Relaxed structures: RbBS2

Films of RbBS2 were cut with (10-10), (11-20) or (10-11) faces. Each has the bulk's composition, and bare surfaces. The in-plane lattice was held at the bulk's, and all atoms relaxed.

RbBS2 (R-3c), relaxed in HSE06:
{"group": "R-3c", "cell": {"a": 16.039, "c": 9.16}, "sites": [["B", "18e", 0, 0.1118, 0.75], ["Rb", "18e", 0, 0.4488, 0.75], ["S", "18e", 0, 0.1162, 0.25], ["S", "18e", 0, 0.2222, 0.75]]}

RbBS2 (R-3c), relaxed in PBEsol:
{"group": "R-3c", "cell": {"a": 15.834, "c": 8.892}, "sites": [["B", "18e", 0, 0.1134, 0.75], ["Rb", "18e", 0, 0.4487, 0.75], ["S", "18e", 0, 0.1177, 0.25], ["S", "18e", 0, 0.2254, 0.75]]}

RbBS2 (R-3c), relaxed in r2SCAN:
{"group": "R-3c", "cell": {"a": 15.983, "c": 8.967}, "sites": [["B", "18e", 0, 0.1128, 0.75], ["Rb", "18e", 0, 0.4474, 0.75], ["S", "18e", 0, 0.1167, 0.25], ["S", "18e", 0, 0.2236, 0.75]]}

The (10-10) surface of RbBS2 (R-3c), 7.6 Å film, relaxed in HSE06:
40
Lattice="16.043 0 0 0 9.1596 0 0 0 19.1827" pbc="T T F"
S 6.367 0.781 6.49
S 15.127 2.432 6.504
S 9.676 5.36 6.49
S 0.916 7.012 6.504
Rb 4.902 3.594 6.661
Rb 11.141 8.174 6.661
B 0.569 2.392 7.237
B 15.474 6.972 7.237
Rb 12.114 3.649 7.811
Rb 3.929 8.228 7.811
B 7.21 0.863 8.024
S 9.034 1.131 8.009
B 8.833 5.443 8.024
S 7.009 5.711 8.009
S 2.015 2.309 8.089
S 14.028 6.888 8.089
S 6.249 0.763 9.591
B 9.85 0.763 9.591
S 11.645 0.763 9.591
Rb 15.019 0.763 9.591
Rb 1.024 5.343 9.591
S 4.398 5.343 9.591
B 6.193 5.343 9.591
S 9.794 5.343 9.591
S 14.028 3.798 11.094
S 2.015 8.377 11.094
S 9.034 0.396 11.174
B 7.21 0.663 11.159
S 7.009 4.975 11.174
B 8.833 5.243 11.159
Rb 3.929 2.458 11.372
Rb 12.114 7.038 11.372
B 15.474 3.714 11.946
B 0.569 8.294 11.946
Rb 11.141 2.512 12.522
Rb 4.902 7.092 12.522
S 6.367 0.746 12.692
S 0.916 3.674 12.679
S 9.676 5.326 12.692
S 15.127 8.254 12.679

The (10-10) surface of RbBS2 (R-3c), 7.6 Å film, relaxed in PBEsol:
40
Lattice="15.8341 0 0 0 8.8924 0 0 0 19.1827" pbc="T T F"
S 6.292 0.695 6.478
S 9.542 5.142 6.478
S 15.015 2.552 6.619
S 0.819 6.998 6.619
Rb 4.872 3.478 6.73
Rb 10.962 7.924 6.73
B 0.665 2.389 7.351
B 15.169 6.835 7.351
Rb 11.982 3.546 7.848
Rb 3.852 7.992 7.848
B 7.114 0.828 8.022
S 8.93 1.163 8.021
B 8.72 5.274 8.022
S 6.904 5.61 8.021
S 2.108 2.207 8.206
S 13.727 6.653 8.206
S 6.149 0.741 9.591
B 9.748 0.741 9.591
S 11.546 0.741 9.591
Rb 14.879 0.741 9.591
Rb 0.955 5.187 9.591
S 4.289 5.187 9.591
B 6.087 5.187 9.591
S 9.685 5.187 9.591
S 13.727 3.721 10.977
S 2.108 8.167 10.977
S 8.93 0.319 11.162
B 7.114 0.655 11.161
S 6.904 4.765 11.162
B 8.72 5.101 11.161
Rb 3.852 2.382 11.334
Rb 11.982 6.828 11.334
B 15.169 3.539 11.832
B 0.665 7.985 11.832
Rb 10.962 2.45 12.453
Rb 4.872 6.896 12.453
S 0.819 3.376 12.564
S 15.015 7.823 12.564
S 6.292 0.787 12.705
S 9.542 5.233 12.705

The (10-10) surface of RbBS2 (R-3c), 7.6 Å film, relaxed in r2SCAN:
40
Lattice="15.9835 0 0 0 8.9671 0 0 0 19.1827" pbc="T T F"
S 6.422 0.75 6.472
S 9.562 5.234 6.472
Rb 4.938 3.553 6.64
Rb 11.045 8.037 6.64
S 15.213 2.741 6.687
S 0.771 7.224 6.687
B 0.723 2.473 7.356
B 15.26 6.956 7.356
Rb 12.041 3.584 7.832
Rb 3.942 8.067 7.832
B 7.233 0.869 8.021
S 9.049 1.225 8.039
B 8.751 5.352 8.021
S 6.935 5.708 8.039
S 2.175 2.21 8.158
S 13.809 6.694 8.158
S 6.267 0.747 9.591
B 9.876 0.747 9.591
S 11.67 0.747 9.591
Rb 15.058 0.747 9.591
Rb 0.926 5.231 9.591
S 4.314 5.231 9.591
B 6.108 5.231 9.591
S 9.717 5.231 9.591
S 13.809 3.768 11.024
S 2.175 8.251 11.024
S 9.049 0.27 11.144
S 6.935 4.753 11.144
B 7.233 0.626 11.162
B 8.751 5.109 11.162
Rb 3.942 2.394 11.35
Rb 12.041 6.878 11.35
B 15.26 3.506 11.827
B 0.723 7.989 11.827
Rb 11.045 2.425 12.543
S 0.771 3.238 12.496
Rb 4.938 6.909 12.543
S 15.213 7.721 12.496
S 6.422 0.744 12.711
S 9.562 5.228 12.711

The (11-20) surface of RbBS2 (R-3c), 7.9 Å film, relaxed in HSE06:
24
Lattice="9.1596 0 0 -3.0532 9.2624 0 0 0 20.1392" pbc="T T F"
S 5.343 4.631 6.621
Rb 3.049 2.485 6.666
Rb -1.522 6.777 6.666
S 0.763 4.631 8.078
S 0.403 1.554 8.191
S 1.123 7.709 8.191
B 5.343 4.631 8.382
B 0.523 3.092 9.059
B 1.003 6.17 9.059
S 5.065 3.036 9.251
S 5.621 6.226 9.251
Rb 6.87 0 9.497
Rb 2.29 0 10.643
S 0.486 3.036 10.888
S 1.041 6.226 10.888
B 5.103 3.092 11.08
B 5.583 6.17 11.08
B 0.763 4.631 11.757
S 4.983 1.554 11.949
S 5.703 7.709 11.949
S 5.343 4.631 12.061
Rb 7.629 2.485 13.474
S 0.763 4.631 13.518
Rb 3.057 6.777 13.474

The (11-20) surface of RbBS2 (R-3c), 7.9 Å film, relaxed in PBEsol:
24
Lattice="8.8924 0 0 -2.9641 9.1418 0 0 0 20.1392" pbc="T T F"
Rb 3.223 2.151 6.79
S 5.187 4.571 6.81
Rb -1.741 6.991 6.79
S 0.741 4.571 7.863
S 0.385 1.466 8.019
S 1.097 7.676 8.019
B 5.187 4.571 8.57
B 0.509 3.035 8.856
B 0.973 6.106 8.856
S 4.917 2.979 9.453
S 5.457 6.163 9.453
Rb 6.669 0 9.573
Rb 2.223 0 10.567
S 0.471 2.979 10.686
S 1.011 6.163 10.686
B 4.955 3.035 11.283
B 5.42 6.106 11.283
B 0.741 4.571 11.57
S 4.831 1.466 12.121
S 5.544 7.676 12.121
S 5.187 4.571 12.276
Rb 7.669 2.151 13.349
S 0.741 4.571 13.329
Rb 2.706 6.991 13.349

The (11-20) surface of RbBS2 (R-3c), 7.9 Å film, relaxed in r2SCAN:
24
Lattice="8.9671 0 0 -2.989 9.2281 0 0 0 20.1392" pbc="T T F"
Rb 3.262 2.151 6.745
Rb -1.767 7.077 6.745
S 5.231 4.614 6.826
S 0.747 4.614 7.844
S 0.378 1.507 7.995
S 1.116 7.722 7.995
B 5.231 4.614 8.584
B 0.504 3.074 8.834
B 0.99 6.154 8.834
S 4.925 3.025 9.472
S 5.537 6.203 9.472
Rb 6.725 0 9.574
Rb 2.242 0 10.565
S 0.441 3.025 10.667
S 1.053 6.203 10.667
B 4.988 3.074 11.306
B 5.474 6.154 11.306
B 0.747 4.614 11.555
S 4.862 1.507 12.144
S 5.6 7.722 12.144
S 5.231 4.614 12.295
S 0.747 4.614 13.313
Rb 7.745 2.151 13.394
Rb 2.716 7.077 13.394

The (10-11) surface of RbBS2 (R-3c), 11.2 Å film, relaxed in HSE06:
36
Lattice="9.7526 0.0226 0 -3.4639 9.1167 0 0 0 23.8241" pbc="T T F"
S 2.783 7.085 6.531
S 5.771 6.651 7.176
B 4.255 7.683 7.255
Rb 6.715 3.575 7.883
S 7.673 0.243 8.044
Rb 1.681 4.34 7.951
B -2.567 7.233 8.146
S -1.16 6.176 8.353
Rb 0.919 8.728 8.616
B 9.199 0.787 8.877
S -2.469 8.907 8.905
S -0.558 2.328 9.724
S 4.203 3.049 10.076
B 4.202 4.568 10.99
S 2.666 5.56 10.965
Rb -0.657 5.331 11.654
Rb 1.704 1.077 11.912
S 5.711 5.053 11.912
B 2.705 7.121 11.912
S 1.247 8.125 11.912
Rb 6.639 1.784 12.17
B 5.625 6.635 12.834
S 4.15 7.715 12.859
S -2.709 7.155 13.748
S -0.273 2.742 14.1
S 2.652 2.199 14.919
B 1.189 3.297 14.947
Rb 0.566 8.215 15.208
S 5.67 1.952 15.471
B 4.181 2.889 15.678
S 1.152 4.916 15.78
Rb 7.45 4.643 15.941
Rb 4.936 9.071 15.873
S 4.24 4.426 16.648
B 2.734 5.472 16.57
S 2.766 7.061 17.293

The (10-11) surface of RbBS2 (R-3c), 11.2 Å film, relaxed in PBEsol:
36
Lattice="9.6104 0.0002 0 -3.434 8.9759 0 0 0 23.8241" pbc="T T F"
S 2.662 6.961 6.599
S 5.641 6.493 7.275
B 4.132 7.537 7.349
Rb 6.615 3.479 7.966
Rb 1.65 4.236 8.011
S 7.524 0.226 8.167
B -2.539 7.101 8.224
S -1.126 6.046 8.425
Rb 0.872 8.604 8.684
B 9.064 0.78 8.969
S -2.428 8.787 8.96
S -0.542 2.346 9.818
S 4.129 2.926 10.081
S 2.607 5.46 10.943
B 4.135 4.455 10.988
Rb -0.641 5.231 11.675
Rb 1.699 1.04 11.912
S 5.645 4.938 11.912
B 2.635 7.009 11.912
S 1.173 8.015 11.912
Rb 6.559 1.728 12.15
B 5.557 6.52 12.836
S 4.072 7.589 12.881
S -2.628 7.073 13.743
S -0.322 2.666 14.006
S 2.599 2.126 14.865
B 1.14 3.231 14.855
Rb 0.515 8.086 15.14
S 5.624 1.889 15.399
B 4.134 2.833 15.6
S 1.107 4.867 15.657
Rb 4.873 8.92 15.813
Rb 7.354 4.553 15.858
S 4.191 4.386 16.549
B 2.677 5.422 16.475
S 2.689 7.001 17.225

The (10-11) surface of RbBS2 (R-3c), 11.2 Å film, relaxed in r2SCAN:
36
Lattice="9.7001 -0.0012 0 -3.4674 9.0592 0 0 0 23.8241" pbc="T T F"
S 2.693 7.039 6.562
S 5.653 6.53 7.298
B 4.152 7.591 7.347
Rb 6.675 3.47 7.895
Rb 1.657 4.274 7.977
S 7.583 0.188 8.191
B -2.597 7.142 8.219
S -1.173 6.099 8.389
Rb 0.848 8.698 8.654
B 9.133 0.751 8.971
S -2.484 8.834 8.952
S -0.547 2.331 9.793
S 4.172 2.971 10.082
S 2.646 5.509 10.946
B 4.176 4.501 10.986
Rb -0.644 5.261 11.669
Rb 1.74 1.032 11.912
S 5.687 4.989 11.912
B 2.671 7.065 11.912
S 1.211 8.07 11.912
Rb 6.639 1.747 12.155
B 5.604 6.575 12.838
S 4.115 7.644 12.878
S -2.669 7.127 13.742
S -0.29 2.704 14.031
S 2.644 2.188 14.872
B 1.177 3.287 14.853
Rb 0.494 8.184 15.17
S 5.667 1.941 15.436
B 4.183 2.898 15.605
S 1.149 4.936 15.633
Rb 4.915 9.009 15.848
Rb 7.459 4.61 15.929
S 4.236 4.47 16.526
B 2.709 5.494 16.477
S 2.703 7.054 17.262
